Relaxed structures: TaSi2

In TaSi2, one Ta atom in 9 was replaced by Na or Sn. All runs used one cell of 27 atoms, in which the atoms and the lattice relaxed.

Na substituting for Ta in TaSi2 (P3212), 1 in 9, relaxed in r2SCAN:
27
Lattice="2.3842 -4.1449 -6.6389 -4.7758 0 -6.6415 2.3842 4.1449 -6.6389" pbc="T T T"
Si -1.141 -0.672 -15.487
Si 1.131 0.663 -15.476
Ta -1.204 2.069 -15.509
Si -0.005 -1.274 -13.279
Ta 2.39 0.009 -13.268
Si -0.005 1.271 -13.279
Ta -1.172 -2.085 -11.062
Si 1.131 -0.672 -11.072
Si -1.141 0.663 -11.083
Si 3.631 0.676 -11.064
Ta 1.194 2.069 -11.049
Si -1.193 3.475 -11.005
Si -1.201 -0.67 -8.915
Si -3.595 0.67 -8.894
Si 1.135 0.676 -8.853
Ta -1.222 2.06 -8.858
Ta 1.192 -2.061 -8.829
Si 1.221 3.475 -8.844
Si 0.027 1.33 -6.666
Si 2.341 2.82 -6.678
Si 2.355 -2.815 -6.613
Si 0.041 -1.325 -6.601
Na -2.389 -0.007 -6.641
Ta 2.376 0.009 -6.65
Si 1.161 -0.67 -4.435
Si -1.183 0.67 -4.387
Ta 1.19 2.084 -4.45

Na substituting for Ta in TaSi2 (P3212), 1 in 9, relaxed in PBEsol:
27
Lattice="2.3761 -4.1309 -6.6307 -4.7565 0 -6.6322 2.3761 4.1309 -6.6307" pbc="T T T"
Si -1.141 -0.673 -15.467
Si 1.135 0.664 -15.457
Ta -1.196 2.062 -15.488
Si -0.003 -1.278 -13.262
Ta 2.385 0.008 -13.251
Si -0.003 1.276 -13.262
Si 1.136 -0.673 -11.058
Si -1.141 0.664 -11.068
Si 3.614 0.675 -11.05
Ta -1.168 -2.077 -11.047
Ta 1.19 2.062 -11.036
Si -1.187 3.461 -11
Si -1.195 -0.67 -8.895
Si -3.579 0.67 -8.878
Ta 1.189 -2.055 -8.818
Si 1.136 0.675 -8.842
Ta -1.214 2.054 -8.847
Si 1.216 3.461 -8.833
Si 0.024 1.337 -6.655
Si 2.339 2.799 -6.665
Si 2.35 -2.794 -6.607
Si 0.035 -1.332 -6.597
Na -2.379 -0.005 -6.632
Ta 2.366 0.008 -6.641
Si 1.159 -0.67 -4.429
Si -1.179 0.67 -4.386
Ta 1.186 2.076 -4.444

Na substituting for Ta in TaSi2 (P3212), 1 in 9, relaxed in HSE06:
27
Lattice="2.3811 -4.1454 -6.6266 -4.7736 0 -6.6306 2.3811 4.1454 -6.6266" pbc="T T T"
Si -1.144 -0.672 -15.462
Si 1.128 0.662 -15.45
Ta -1.208 2.068 -15.483
Si -0.008 -1.278 -13.256
Si -0.008 1.274 -13.256
Ta 2.386 0.01 -13.242
Si -1.143 0.662 -11.062
Ta -1.171 -2.085 -11.04
Si 1.129 -0.672 -11.05
Si 3.626 0.676 -11.043
Ta 1.192 2.068 -11.028
Si -1.186 3.475 -10.987
Si -1.21 -0.671 -8.898
Si -3.589 0.672 -8.875
Ta 1.189 -2.062 -8.811
Si 1.133 0.676 -8.838
Ta -1.225 2.06 -8.845
Si 1.216 3.475 -8.83
Si 0.02 1.326 -6.654
Si 2.341 2.826 -6.667
Si 2.357 -2.82 -6.6
Si 0.036 -1.32 -6.587
Na -2.389 -0.007 -6.629
Ta 2.373 0.01 -6.639
Si 1.162 -0.67 -4.424
Si -1.188 0.672 -4.383
Ta 1.188 2.084 -4.444

Sn substituting for Ta in TaSi2 (P3212), 1 in 9, relaxed in r2SCAN:
27
Lattice="2.3704 -4.1819 -6.6688 -4.7738 0 -6.6807 2.3704 4.1819 -6.6688" pbc="T T T"
Si -1.168 -0.674 -15.575
Si 1.113 0.663 -15.556
Ta -1.187 2.086 -15.593
Si -0.022 -1.178 -13.346
Ta 2.381 0 -13.335
Si -0.022 1.26 -13.346
Ta -1.158 -2.139 -11.148
Si 1.124 -0.674 -11.117
Si -1.157 0.663 -11.135
Si 3.616 0.658 -11.094
Ta 1.143 2.086 -11.098
Si -1.221 3.464 -11.003
Si -1.194 -0.718 -9.019
Si -3.645 0.679 -9.027
Ta 1.174 -2.071 -8.87
Si 1.113 0.658 -8.916
Ta -1.257 2.043 -8.874
Si 1.227 3.481 -8.875
Ta 2.349 0 -6.675
Sn -2.392 0.122 -6.677
Si 0.108 1.425 -6.723
Si 2.311 2.78 -6.721
Si 2.251 -2.757 -6.619
Si 0.049 -1.401 -6.621
Si 1.132 -0.701 -4.467
Ta 1.186 2.111 -4.472
Si -1.14 0.679 -4.327

Sn substituting for Ta in TaSi2 (P3212), 1 in 9, relaxed in PBEsol:
27
Lattice="2.3611 -4.1697 -6.663 -4.7577 0 -6.6757 2.3611 4.1697 -6.663" pbc="T T T"
Si -1.172 -0.679 -15.561
Ta -1.189 2.076 -15.582
Si 1.113 0.664 -15.543
Si -0.024 -1.18 -13.334
Ta 2.372 0.002 -13.324
Si -0.024 1.269 -13.334
Ta -1.157 -2.131 -11.138
Si 1.124 -0.679 -11.108
Si -1.16 0.664 -11.126
Si 3.597 0.656 -11.086
Ta 1.142 2.076 -11.087
Si -1.216 3.452 -10.999
Si -1.193 -0.717 -9.007
Si -3.633 0.677 -9.015
Ta 1.167 -2.067 -8.861
Si 1.114 0.656 -8.907
Ta -1.251 2.039 -8.868
Si 1.212 3.467 -8.867
Ta 2.339 0.002 -6.67
Sn -2.385 0.124 -6.671
Si 0.1 1.428 -6.712
Si 2.311 2.772 -6.71
Si 2.25 -2.742 -6.618
Si 0.039 -1.398 -6.62
Si 1.137 -0.703 -4.463
Ta 1.183 2.103 -4.469
Si -1.136 0.677 -4.328

Sn substituting for Ta in TaSi2 (P3212), 1 in 9, relaxed in HSE06:
27
Lattice="2.3639 -4.187 -6.6544 -4.7744 0 -6.671 2.3639 4.187 -6.6544" pbc="T T T"
Ta -1.194 2.082 -15.571
Si -1.181 -0.679 -15.546
Si 1.102 0.655 -15.529
Si -0.031 -1.163 -13.32
Ta 2.375 -0.001 -13.308
Si -0.031 1.28 -13.32
Ta -1.159 -2.148 -11.128
Si 1.118 -0.679 -11.093
Si -1.164 0.655 -11.111
Si 3.608 0.651 -11.069
Ta 1.132 2.082 -11.069
Si -1.215 3.457 -10.988
Si -1.211 -0.73 -8.998
Si -3.648 0.674 -9.016
Si 1.104 0.651 -8.9
Ta -1.267 2.039 -8.857
Si 1.218 3.477 -8.854
Ta 1.164 -2.077 -8.849
Ta 2.337 -0.001 -6.661
Sn -2.395 0.181 -6.665
Si 0.108 1.434 -6.711
Si 2.326 2.792 -6.703
Si 2.24 -2.752 -6.604
Si 0.023 -1.395 -6.612
Si 1.13 -0.71 -4.46
Ta 1.184 2.11 -4.465
Si -1.141 0.674 -4.315
